Crystal record: GdHfF7 (P21)

The starting structure is Materials Project mp-1212387.

VASP relaxed the atoms and the lattice in PBE+U, with PBE PAW potentials (F, Gd, Hf_pv), a 520 eV cutoff, Gaussian smearing of 0.05 eV, U = 6 eV on Gd f and 4×4×3 k-points along the computed cell's own vectors. The spins are collinear and spin–orbit coupling is left out, so no moment has an orbital part. An atom's moment is the part within a sphere round it, so the atoms' moments needn't add up to the cell's. In a test, a search of spin orders like the one below ended with antiparallel spins for three in four known antiferromagnets, and with parallel ones for seven in eight ferromagnets.

Computing times, on virtual CPUs of a shared Intel Xeon server
Method | k-points | Work | Runs | Total CPU time
PBE+U (VASP) | 4×4×3 | 1 cell of 18 atoms, relaxed | 3 | 5.5 h
A total includes any relaxation, mostly from another method's geometry, and further runs for band edges, spin states, other properties or references, whose cells and meshes can differ.

The PBE+U formation energy is against the pure elements, each relaxed by the same method. It includes the fitted corrections of Wang et al. (2021) that the Materials Project uses: −0.462 eV for each F. In a test on known compounds, such values lay typically 0.05 eV per atom from measured enthalpies, and over 0.18 in one case of ten. It doesn't show whether the crystal is stable against other compounds.

The crystal is monoclinic, P21 (No. 4), with a = 6.141 Å, b = 5.879 Å, c = 8.379 Å, β = 103.1°. These and the sites are of the conventional cell, and the computed one has 18 atoms.

Element | Site | Position | Spin moment in PBE+U (μB)
F | 2a | 0.4700, 0.0812, 0.4877 | −0.01
F | 2a | 0.0553, 0.0575, 0.2375 | 0.00
F | 2a | 0.0623, 0.5270, 0.2451 | 0.00
F | 2a | 0.4194, 0.0368, 0.7930 | 0.00
F | 2a | 0.2295, 0.7979, 0.0194 | 0.00
F | 2a | 0.1397, 0.7903, 0.5309 | 0.00
F | 2a | 0.5934, 0.0384, 0.2063 | 0.00
Gd | 2a | 0.3455, 0.7998, 0.3103 | 6.84
Hf | 2a | 0.8153, 0.2946, 0.2253 | 0.00

Property | Method and value
Net spin moment of the 18-atom cell | PBE+U gives 14.00 μB
Formation energy | PBE+U gives −4.313 eV/atom
Volume | PBE+U gives 16.37 Å³ per atom

In PBE+U the state given has parallel spins, and a gap at the computed k-points. Its spins started with sizes of 7 μB on Gd. The crystal was first relaxed from a start with parallel spins, and one other pattern of signs was then tried at that geometry. The first state is the one given. The other had antiparallel spins that cancel, and lay within 1 meV per atom of Gd of it, above or below. So small a difference leaves the true order open. The relaxation kept the symmetry of the atoms and their starting spins. Any distortions of under 0.02 Å were then averaged out.